Relaxed structures: Nb2GaC

In Nb2GaC, one Nb atom in 16 was replaced by Ti or Hf. All runs used one cell of 32 atoms, in which the atoms and the lattice relaxed.

Nb2GaC (P63/mmc), relaxed in HISS:
{"group": "P6_3/mmc", "cell": {"a": 3.112, "c": 13.505}, "sites": [["C", "2a", 0, 0, 0], ["Ga", "2c", "1/3", "2/3", 0.25], ["Nb", "4f", "1/3", "2/3", 0.5893]]}

Ti substituting for Nb in Nb2GaC (P63/mmc), 1 in 16, relaxed in r2SCAN:
{"group": "P3m1", "cell": {"a": 6.262, "c": 13.558}, "sites": [["C", "1b", "1/3", "2/3", 0.5007], ["C", "1b", "1/3", "2/3", 0.9995], ["C", "3d", 0.3299, 0.1649, 0.5019], ["C", "3d", 0.3341, 0.1671, 0.9997], ["Ga", "1a", 0, 0, 0.2501], ["Ga", "1c", "2/3", "1/3", 0.7494], ["Ga", "3d", 0.0002, 0.5001, 0.2502], ["Ga", "3d", 0.1627, 0.3254, 0.7489], ["Nb", "1a", 0, 0, 0.9102], ["Nb", "1c", "2/3", "1/3", 0.09], ["Nb", "1c", "2/3", "1/3", 0.4103], ["Nb", "3d", 0.0002, 0.5001, 0.9091], ["Nb", "3d", 0.1664, 0.3327, 0.4106], ["Nb", "3d", 0.1668, 0.3335, 0.0899], ["Nb", "3d", 0.5005, 0.0009, 0.5904], ["Ti", "1a", 0, 0, 0.5874]]}

Ti substituting for Nb in Nb2GaC (P63/mmc), 1 in 16, relaxed in PBEsol:
{"group": "P3m1", "cell": {"a": 6.22, "c": 13.481}, "sites": [["C", "1b", "1/3", "2/3", 0.5006], ["C", "1b", "1/3", "2/3", 0.9995], ["C", "3d", 0.3298, 0.1649, 0.5018], ["C", "3d", 0.334, 0.167, 0.9997], ["Ga", "1a", 0, 0, 0.2501], ["Ga", "1c", "2/3", "1/3", 0.7495], ["Ga", "3d", 0, 0.5, 0.2502], ["Ga", "3d", 0.1632, 0.3263, 0.7489], ["Nb", "1a", 0, 0, 0.9103], ["Nb", "1c", "2/3", "1/3", 0.0898], ["Nb", "1c", "2/3", "1/3", 0.4107], ["Nb", "3d", 0.0002, 0.5001, 0.9094], ["Nb", "3d", 0.1663, 0.3326, 0.4108], ["Nb", "3d", 0.1667, 0.3335, 0.0897], ["Nb", "3d", 0.5004, 0.0007, 0.5901], ["Ti", "1a", 0, 0, 0.5874]]}

Ti substituting for Nb in Nb2GaC (P63/mmc), 1 in 16, relaxed in r2SCAN+SOC:
{"group": "P3m1", "cell": {"a": 6.262, "c": 13.558}, "sites": [["C", "1b", "1/3", "2/3", 0.5007], ["C", "1b", "1/3", "2/3", 0.9995], ["C", "3d", 0.3298, 0.1649, 0.5019], ["C", "3d", 0.3341, 0.1671, 0.9997], ["Ga", "1a", 0, 0, 0.2501], ["Ga", "1c", "2/3", "1/3", 0.7495], ["Ga", "3d", 0.0002, 0.5001, 0.2502], ["Ga", "3d", 0.1627, 0.3254, 0.7489], ["Nb", "1a", 0, 0, 0.9102], ["Nb", "1c", "2/3", "1/3", 0.09], ["Nb", "1c", "2/3", "1/3", 0.4103], ["Nb", "3d", 0.0002, 0.5001, 0.9091], ["Nb", "3d", 0.1664, 0.3327, 0.4106], ["Nb", "3d", 0.1667, 0.3335, 0.09], ["Nb", "3d", 0.5005, 0.0009, 0.5904], ["Ti", "1a", 0, 0, 0.5874]]}

Ti substituting for Nb in Nb2GaC (P63/mmc), 1 in 16, relaxed in HSE06:
{"group": "P3m1", "cell": {"a": 6.228, "c": 13.559}, "sites": [["C", "1b", "1/3", "2/3", 0.5006], ["C", "1b", "1/3", "2/3", 0.9995], ["C", "3d", 0.3292, 0.1646, 0.502], ["C", "3d", 0.3339, 0.167, 0.9997], ["Ga", "1a", 0, 0, 0.25], ["Ga", "1c", "2/3", "1/3", 0.7495], ["Ga", "3d", 0, 0.5, 0.2501], ["Ga", "3d", 0.1634, 0.3267, 0.7491], ["Nb", "1a", 0, 0, 0.9108], ["Nb", "1c", "2/3", "1/3", 0.0891], ["Nb", "1c", "2/3", "1/3", 0.4111], ["Nb", "3d", 0.0001, 0.5001, 0.9101], ["Nb", "3d", 0.1664, 0.3328, 0.4114], ["Nb", "3d", 0.1667, 0.3334, 0.0891], ["Nb", "3d", 0.5005, 0.0009, 0.5895], ["Ti", "1a", 0, 0, 0.5866]]}

Hf substituting for Nb in Nb2GaC (P63/mmc), 1 in 16, relaxed in r2SCAN:
{"group": "P3m1", "cell": {"a": 6.287, "c": 13.59}, "sites": [["C", "1b", "1/3", "2/3", 0.0004], ["C", "1b", "1/3", "2/3", 0.4994], ["C", "3d", 0.3324, 0.1662, 0.0003], ["C", "3d", 0.3336, 0.1668, 0.4989], ["Ga", "1a", 0, 0, 0.2496], ["Ga", "1c", "2/3", "1/3", 0.7495], ["Ga", "3d", 0.0007, 0.5003, 0.2494], ["Ga", "3d", 0.1722, 0.3443, 0.7519], ["Hf", "1a", 0, 0, 0.5945], ["Nb", "1a", 0, 0, 0.9087], ["Nb", "1c", "2/3", "1/3", 0.0903], ["Nb", "1c", "2/3", "1/3", 0.4084], ["Nb", "3d", 0.1665, 0.3329, 0.0899], ["Nb", "3d", 0.1666, 0.3333, 0.4092], ["Nb", "3d", 0.5003, 0.0007, 0.9114], ["Nb", "3d", 0.5007, 0.0013, 0.5888]]}

Hf substituting for Nb in Nb2GaC (P63/mmc), 1 in 16, relaxed in PBEsol:
{"group": "P3m1", "cell": {"a": 6.246, "c": 13.511}, "sites": [["C", "1b", "1/3", "2/3", 0.0005], ["C", "1b", "1/3", "2/3", 0.4994], ["C", "3d", 0.3324, 0.1662, 0.0003], ["C", "3d", 0.3338, 0.1669, 0.4988], ["Ga", "1a", 0, 0, 0.2495], ["Ga", "1c", "2/3", "1/3", 0.7496], ["Ga", "3d", 0.0004, 0.5002, 0.2493], ["Ga", "3d", 0.1717, 0.3433, 0.7519], ["Hf", "1a", 0, 0, 0.5942], ["Nb", "1a", 0, 0, 0.9094], ["Nb", "1c", "2/3", "1/3", 0.09], ["Nb", "1c", "2/3", "1/3", 0.4087], ["Nb", "3d", 0.1665, 0.3331, 0.0898], ["Nb", "3d", 0.1667, 0.3333, 0.4093], ["Nb", "3d", 0.5003, 0.0006, 0.9116], ["Nb", "3d", 0.5006, 0.0012, 0.5885]]}

Hf substituting for Nb in Nb2GaC (P63/mmc), 1 in 16, relaxed in r2SCAN+SOC:
{"group": "P3m1", "cell": {"a": 6.287, "c": 13.588}, "sites": [["C", "1b", "1/3", "2/3", 0.0004], ["C", "1b", "1/3", "2/3", 0.4994], ["C", "3d", 0.3324, 0.1662, 0.0003], ["C", "3d", 0.3335, 0.1668, 0.499], ["Ga", "1a", 0, 0, 0.2496], ["Ga", "1c", "2/3", "1/3", 0.7495], ["Ga", "3d", 0.0007, 0.5003, 0.2494], ["Ga", "3d", 0.1721, 0.3441, 0.7518], ["Hf", "1a", 0, 0, 0.5945], ["Nb", "1a", 0, 0, 0.9087], ["Nb", "1c", "2/3", "1/3", 0.0903], ["Nb", "1c", "2/3", "1/3", 0.4085], ["Nb", "3d", 0.1665, 0.333, 0.0899], ["Nb", "3d", 0.1666, 0.3333, 0.4092], ["Nb", "3d", 0.5003, 0.0007, 0.9114], ["Nb", "3d", 0.5007, 0.0013, 0.5888]]}

Hf substituting for Nb in Nb2GaC (P63/mmc), 1 in 16, relaxed in HSE06:
{"group": "P3m1", "cell": {"a": 6.256, "c": 13.591}, "sites": [["C", "1b", "1/3", "2/3", 0.0004], ["C", "1b", "1/3", "2/3", 0.4994], ["C", "3d", 0.3324, 0.1662, 0.0004], ["C", "3d", 0.3342, 0.1671, 0.4986], ["Ga", "1a", 0, 0, 0.2494], ["Ga", "1c", "2/3", "1/3", 0.7495], ["Ga", "3d", 0.0009, 0.5004, 0.2492], ["Ga", "3d", 0.1721, 0.3442, 0.7523], ["Hf", "1a", 0, 0, 0.594], ["Nb", "1a", 0, 0, 0.9098], ["Nb", "1c", "2/3", "1/3", 0.0895], ["Nb", "1c", "2/3", "1/3", 0.4088], ["Nb", "3d", 0.1665, 0.3329, 0.089], ["Nb", "3d", 0.1667, 0.3334, 0.41], ["Nb", "3d", 0.5003, 0.0007, 0.9125], ["Nb", "3d", 0.5008, 0.0016, 0.5878]]}

Hf substituting for Nb in Nb2GaC (P63/mmc), 1 in 16, relaxed in HISS:
{"group": "P3m1", "cell": {"a": 6.235, "c": 13.548}, "sites": [["C", "1b", "1/3", "2/3", 0.0004], ["C", "1b", "1/3", "2/3", 0.4994], ["C", "3d", 0.3324, 0.1662, 0.0004], ["C", "3d", 0.3341, 0.1671, 0.4987], ["Ga", "1a", 0, 0, 0.2495], ["Ga", "1c", "2/3", "1/3", 0.7494], ["Ga", "3d", 0.001, 0.5005, 0.2492], ["Ga", "3d", 0.1722, 0.3443, 0.7522], ["Hf", "1a", 0, 0, 0.5942], ["Nb", "1a", 0, 0, 0.9095], ["Nb", "1c", "2/3", "1/3", 0.0897], ["Nb", "1c", "2/3", "1/3", 0.4086], ["Nb", "3d", 0.1664, 0.3329, 0.0891], ["Nb", "3d", 0.1667, 0.3333, 0.4099], ["Nb", "3d", 0.5004, 0.0007, 0.9123], ["Nb", "3d", 0.5008, 0.0017, 0.5879]]}
